Relaxed structures: NbCo2NiSi5

A uniaxial stress strained NbCo2NiSi5 along [1-100]. Positive strain is tensile. Indices refer to the conventional cell of the ordered crystal (P3m1). The atoms and the rest of the lattice relaxed, so that the only stress is the imposed one.

NbCo2NiSi5 (P3m1), +0.5% uniaxial strain along [1-100], relaxed in r2SCAN (VASP):
{"group": "Cm", "cell": {"a": 6.662, "b": 3.822, "c": 9.516, "beta": 90.1}, "sites": [["Co", "2a", 0.3337, 0, 0.342], ["Co", "2a", 0.4998, 0.5, 0.989], ["Nb", "2a", 0.333, 0, 0.0824], ["Ni", "2a", 0.1666, 0.5, 0.666], ["Si", "2a", 0.0007, 0, 0.2612], ["Si", "2a", 0.1665, 0.5, 0.9114], ["Si", "2a", 0.1666, 0.5, 0.4184], ["Si", "2a", 0.3337, 0, 0.581], ["Si", "2a", 0.4995, 0.5, 0.7488]]}

NbCo2NiSi5 (P3m1), +0.5% uniaxial strain along [1-100], relaxed in PBEsol (VASP):
{"group": "Cm", "cell": {"a": 6.655, "b": 3.819, "c": 9.491, "beta": 90.1}, "sites": [["Co", "2a", 0.3337, 0, 0.3413], ["Co", "2a", 0.4998, 0.5, 0.9901], ["Nb", "2a", 0.333, 0, 0.0827], ["Ni", "2a", 0.1665, 0.5, 0.6663], ["Si", "2a", 0.0007, 0, 0.2591], ["Si", "2a", 0.1665, 0.5, 0.9126], ["Si", "2a", 0.1666, 0.5, 0.4178], ["Si", "2a", 0.3337, 0, 0.5808], ["Si", "2a", 0.4995, 0.5, 0.7492]]}

NbCo2NiSi5 (P3m1), +1% uniaxial strain along [1-100], relaxed in r2SCAN (VASP):
{"group": "Cm", "cell": {"a": 6.695, "b": 3.817, "c": 9.501, "beta": 90.21}, "sites": [["Co", "2a", 0.3341, 0, 0.342], ["Co", "2a", 0.4996, 0.5, 0.9891], ["Nb", "2a", 0.3327, 0, 0.0823], ["Ni", "2a", 0.1664, 0.5, 0.6659], ["Si", "2a", 0.0015, 0, 0.2611], ["Si", "2a", 0.1663, 0.5, 0.9117], ["Si", "2a", 0.1665, 0.5, 0.418], ["Si", "2a", 0.3341, 0, 0.5813], ["Si", "2a", 0.499, 0.5, 0.7485]]}

NbCo2NiSi5 (P3m1), +1% uniaxial strain along [1-100], relaxed in PBEsol (VASP):
{"group": "Cm", "cell": {"a": 6.689, "b": 3.814, "c": 9.475, "beta": 90.2}, "sites": [["Co", "2a", 0.3341, 0, 0.3413], ["Co", "2a", 0.4996, 0.5, 0.9903], ["Nb", "2a", 0.3326, 0, 0.0827], ["Ni", "2a", 0.1664, 0.5, 0.6663], ["Si", "2a", 0.0014, 0, 0.2591], ["Si", "2a", 0.1664, 0.5, 0.913], ["Si", "2a", 0.1665, 0.5, 0.4173], ["Si", "2a", 0.334, 0, 0.5811], ["Si", "2a", 0.4989, 0.5, 0.7489]]}

NbCo2NiSi5 (P3m1), +1.5% uniaxial strain along [1-100], relaxed in r2SCAN (VASP):
{"group": "Cm", "cell": {"a": 6.729, "b": 3.812, "c": 9.488, "beta": 90.33}, "sites": [["Co", "2a", 0.3345, 0, 0.3419], ["Co", "2a", 0.4994, 0.5, 0.9893], ["Nb", "2a", 0.3323, 0, 0.0823], ["Ni", "2a", 0.1663, 0.5, 0.6659], ["Si", "2a", 0.0022, 0, 0.2611], ["Si", "2a", 0.166, 0.5, 0.9121], ["Si", "2a", 0.1665, 0.5, 0.4176], ["Si", "2a", 0.3344, 0, 0.5816], ["Si", "2a", 0.4984, 0.5, 0.7483]]}

NbCo2NiSi5 (P3m1), +1.5% uniaxial strain along [1-100], relaxed in PBEsol (VASP):
{"group": "Cm", "cell": {"a": 6.722, "b": 3.809, "c": 9.461, "beta": 90.31}, "sites": [["Co", "2a", 0.3345, 0, 0.3413], ["Co", "2a", 0.4994, 0.5, 0.9904], ["Nb", "2a", 0.3323, 0, 0.0826], ["Ni", "2a", 0.1662, 0.5, 0.6663], ["Si", "2a", 0.0022, 0, 0.2591], ["Si", "2a", 0.1662, 0.5, 0.9133], ["Si", "2a", 0.1665, 0.5, 0.4169], ["Si", "2a", 0.3343, 0, 0.5815], ["Si", "2a", 0.4984, 0.5, 0.7486]]}

NbCo2NiSi5 (P3m1), +1.5% uniaxial strain along [1-100], other dimensions held, relaxed in r2SCAN (VASP):
{"group": "Cm", "cell": {"a": 6.729, "b": 3.827, "c": 9.532, "beta": 90.0}, "sites": [["Co", "2a", 0.0001, 0, 0.9892], ["Co", "2a", 0.3338, 0, 0.3418], ["Nb", "2a", 0.3328, 0, 0.0822], ["Ni", "2a", 0.1662, 0.5, 0.6661], ["Si", "2a", 0.0016, 0, 0.2609], ["Si", "2a", 0.1658, 0.5, 0.4179], ["Si", "2a", 0.1671, 0.5, 0.9121], ["Si", "2a", 0.3343, 0, 0.5812], ["Si", "2a", 0.4984, 0.5, 0.7486]]}

NbCo2NiSi5 (P3m1), +1.5% uniaxial strain along [1-100], other dimensions held, relaxed in PBEsol (VASP):
{"group": "Cm", "cell": {"a": 6.722, "b": 3.823, "c": 9.51, "beta": 90.0}, "sites": [["Co", "2a", 0.0001, 0, 0.9904], ["Co", "2a", 0.3338, 0, 0.3411], ["Nb", "2a", 0.3328, 0, 0.0826], ["Ni", "2a", 0.1662, 0.5, 0.6664], ["Si", "2a", 0.0016, 0, 0.2588], ["Si", "2a", 0.1658, 0.5, 0.4173], ["Si", "2a", 0.1672, 0.5, 0.9133], ["Si", "2a", 0.3342, 0, 0.581], ["Si", "2a", 0.4983, 0.5, 0.749]]}
